Monoclinic SrCa4Au2 from first principles

The starting structure is a calculated one from the Alexandria database (agm006071434).

r2SCAN: meta-GGA DFT (our DFT code), gave the structure
HSE06: hybrid DFT (our DFT code), at the r2SCAN geometry
PBEsol: plane-wave DFT (our DFT code), relaxed for itself
HSE12s+SOC: hybrid DFT (our DFT code), at the r2SCAN geometry

Computing times, on virtual CPUs of a shared AMD EPYC server
Method | k-points | One run
r2SCAN (our DFT code) | 4×5×4 | 98 s on 2 CPUs
r2SCAN (VASP) | 4×5×4 | not given
PBEsol (our DFT code) | 4×5×4 | 86 s on 1 CPU
v2-sregTM (VASP) | 4×5×4 | not given
r2SCAN (our DFT code, second run) | 4×5×4 | 43 s on 2 CPUs
HSE06 (our DFT code) | 4×5×4 | 3.1 min on 8 CPUs
HSE12s+SOC (our DFT code) | 4×5×4 | 5.8 min on 16 CPUs
One run is the wall time to compute the 14-atom cell from scratch, at fixed geometry with those k-points, plus any analysis of its bands, orbitals and charges, which differs between methods.

HSE06 tends to make a metal's bands too wide and its moments too large, so a GGA is often nearer to measurement. HSE12s+SOC tends to make a metal's bands too wide and its moments too large, so a GGA is often nearer to measurement. HSE12s is a refit of the screened hybrid HSE06, with more exact exchange of half the range. The density of states is a broadened average over interpolated bands, and can be 20% or more from the value at the Fermi level itself.

The crystal is monoclinic (P21/m). Its primitive cell in extended XYZ format, in Å:
14
Lattice="8.183 0 -0.0696 0 6.7734 0 -3.3753 0 8.2932" pbc="T T T"
Ca 0.168 5.08 6.352
Ca 4.639 1.693 1.871
Ca 3.428 5.08 3.97
Ca 1.38 1.693 4.254
Ca 1.733 3.389 0.623
Ca 3.075 3.384 7.6
Ca 3.075 0.002 7.6
Ca 1.733 6.771 0.623
Sr -1.115 5.08 2.841
Sr 5.923 1.693 5.383
Au 4.379 5.08 1.023
Au 0.429 1.693 7.2
Au 5.367 5.08 6.446
Au -0.56 1.693 1.778

Property | Method and value
Formation energy (eV/atom) | r2SCAN gives −0.512, PBEsol gives −0.476
Volume per atom (Å³) | r2SCAN gives 32.72, PBEsol gives 31.33
Bulk modulus (GPa) | PBEsol gives 29
Density of states within 0.4 eV of E_F (states/eV per atom) | r2SCAN gives 0.78, HSE06 gives 0.66, PBEsol gives 0.84, HSE12s+SOC gives 0.66
Shear modulus (GPa) | PBEsol gives 11
Debye temperature from elasticity (K) | PBEsol gives 157
Highest phonon at Γ (cm⁻¹) | PBEsol gives 244

It has no band gap in r2SCAN. It has none in HSE06 or HSE12s+SOC either.

At 0 K, PBEsol finds no imaginary vibration at the zone centre.